Relaxed structures: TiMo5PtAl

One point defect at a time was put into TiMo5PtAl: Ti-on-Al antisite; Al-on-Ti antisite; Mo-on-Pt antisite. The perfect cell has 32 atoms. Its lattice was held, and the atoms relaxed.

A neutral Ti-on-Al antisite in TiMo5PtAl (Pmm2), 32-atom cell, relaxed in r2SCAN:
{"group": "Imm2", "cell": {"a": 9.923, "b": 9.995, "c": 9.93}, "sites": [["Al", "2a", 0, 0, 0.4983], ["Al", "2a", 0, 0, 0.998], ["Al", "2b", 0, 0.5, 0.5006], ["Mo", "4c", 0.1221, 0.5, 0.2516], ["Mo", "4c", 0.1227, 0.5, 0.7492], ["Mo", "4c", 0.1236, 0, 0.2483], ["Mo", "4c", 0.1238, 0, 0.7467], ["Mo", "4d", 0, 0.2464, 0.1195], ["Mo", "4d", 0, 0.25, 0.621], ["Mo", "8e", 0.2488, 0.1234, 0.502], ["Mo", "8e", 0.2495, 0.1247, 0.0037], ["Pt", "8e", 0.2498, 0.2505, 0.2539], ["Ti", "2b", 0, 0.5, 0.999], ["Ti", "4d", 0, 0.2468, 0.8734], ["Ti", "4d", 0, 0.2515, 0.3734]]}

A neutral Ti-on-Al antisite in TiMo5PtAl (Pmm2), 32-atom cell, relaxed in PBEsol:
{"group": "Imm2", "cell": {"a": 9.876, "b": 9.935, "c": 9.861}, "sites": [["Al", "2a", 0, 0, 0.4985], ["Al", "2a", 0, 0, 0.9982], ["Al", "2b", 0, 0.5, 0.5005], ["Mo", "4c", 0.1225, 0.5, 0.2515], ["Mo", "4c", 0.1231, 0.5, 0.7495], ["Mo", "4c", 0.124, 0, 0.2487], ["Mo", "4c", 0.1242, 0, 0.7472], ["Mo", "4d", 0, 0.2467, 0.1203], ["Mo", "4d", 0, 0.25, 0.6218], ["Mo", "8e", 0.249, 0.1234, 0.5017], ["Mo", "8e", 0.2494, 0.1247, 0.003], ["Pt", "8e", 0.2499, 0.2504, 0.253], ["Ti", "2b", 0, 0.5, 0.9989], ["Ti", "4d", 0, 0.2471, 0.8737], ["Ti", "4d", 0, 0.2513, 0.3737]]}

A neutral Al-on-Ti antisite in TiMo5PtAl (Pmm2), 32-atom cell, relaxed in r2SCAN:
{"group": "Imm2", "cell": {"a": 9.923, "b": 9.995, "c": 9.93}, "sites": [["Al", "2a", 0, 0, 0.87], ["Al", "4d", 0, 0.2509, 0.4976], ["Al", "4d", 0, 0.2514, 0.9996], ["Mo", "2a", 0, 0, 0.1254], ["Mo", "2a", 0, 0, 0.6145], ["Mo", "2b", 0, 0.5, 0.1214], ["Mo", "2b", 0, 0.5, 0.6187], ["Mo", "8e", 0.1224, 0.2482, 0.7464], ["Mo", "8e", 0.1227, 0.2477, 0.2476], ["Mo", "8e", 0.2494, 0.3735, 0.5042], ["Mo", "8e", 0.2499, 0.1261, 0.5046], ["Pt", "4c", 0.2474, 0.5, 0.7546], ["Pt", "4c", 0.2496, 0.5, 0.2579], ["Ti", "2a", 0, 0, 0.3716], ["Ti", "2b", 0, 0.5, 0.3733], ["Ti", "2b", 0, 0.5, 0.8747]]}

A neutral Al-on-Ti antisite in TiMo5PtAl (Pmm2), 32-atom cell, relaxed in PBEsol:
{"group": "Imm2", "cell": {"a": 9.876, "b": 9.935, "c": 9.861}, "sites": [["Al", "2a", 0, 0, 0.8701], ["Al", "4d", 0, 0.2509, 0.4976], ["Al", "4d", 0, 0.2516, 0.9999], ["Mo", "2a", 0, 0, 0.1262], ["Mo", "2a", 0, 0, 0.6143], ["Mo", "2b", 0, 0.5, 0.1223], ["Mo", "2b", 0, 0.5, 0.6196], ["Mo", "8e", 0.1228, 0.2487, 0.7468], ["Mo", "8e", 0.1232, 0.248, 0.2479], ["Mo", "8e", 0.2493, 0.3735, 0.5038], ["Mo", "8e", 0.2499, 0.1262, 0.504], ["Pt", "4c", 0.2476, 0.5, 0.7537], ["Pt", "4c", 0.2496, 0.5, 0.2567], ["Ti", "2a", 0, 0, 0.372], ["Ti", "2b", 0, 0.5, 0.3739], ["Ti", "2b", 0, 0.5, 0.8756]]}

A neutral Mo-on-Pt antisite in TiMo5PtAl (Pmm2), 32-atom cell, relaxed in r2SCAN:
{"group": "Imm2", "cell": {"a": 9.923, "b": 9.995, "c": 9.93}, "sites": [["Al", "8e", 0.2497, 0.2499, 0.2493], ["Mo", "2a", 0, 0, 0.5013], ["Mo", "4c", 0.2466, 0, 0.8711], ["Mo", "4c", 0.2489, 0, 0.3733], ["Mo", "4d", 0, 0.1248, 0.75], ["Mo", "4d", 0, 0.1259, 0.2511], ["Mo", "4d", 0, 0.3733, 0.2552], ["Mo", "4d", 0, 0.3733, 0.7526], ["Mo", "8e", 0.1263, 0.2493, 0.4995], ["Mo", "8e", 0.1271, 0.2508, 0.9973], ["Pt", "2a", 0, 0, 0.006], ["Pt", "2b", 0, 0.5, 0.004], ["Pt", "2b", 0, 0.5, 0.5027], ["Ti", "4c", 0.2452, 0.5, 0.1244], ["Ti", "4c", 0.249, 0.5, 0.623]]}

A neutral Mo-on-Pt antisite in TiMo5PtAl (Pmm2), 32-atom cell, relaxed in PBEsol:
{"group": "Imm2", "cell": {"a": 9.876, "b": 9.935, "c": 9.861}, "sites": [["Al", "8e", 0.2497, 0.2499, 0.2493], ["Mo", "2a", 0, 0, 0.5015], ["Mo", "4c", 0.2469, 0, 0.8718], ["Mo", "4c", 0.2487, 0, 0.3739], ["Mo", "4d", 0, 0.1247, 0.7502], ["Mo", "4d", 0, 0.1257, 0.251], ["Mo", "4d", 0, 0.3732, 0.7519], ["Mo", "4d", 0, 0.3735, 0.2545], ["Mo", "8e", 0.1259, 0.2497, 0.4996], ["Mo", "8e", 0.1268, 0.2508, 0.9977], ["Pt", "2a", 0, 0, 0.0049], ["Pt", "2b", 0, 0.5, 0.003], ["Pt", "2b", 0, 0.5, 0.5021], ["Ti", "4c", 0.2455, 0.5, 0.1244], ["Ti", "4c", 0.2495, 0.5, 0.6236]]}
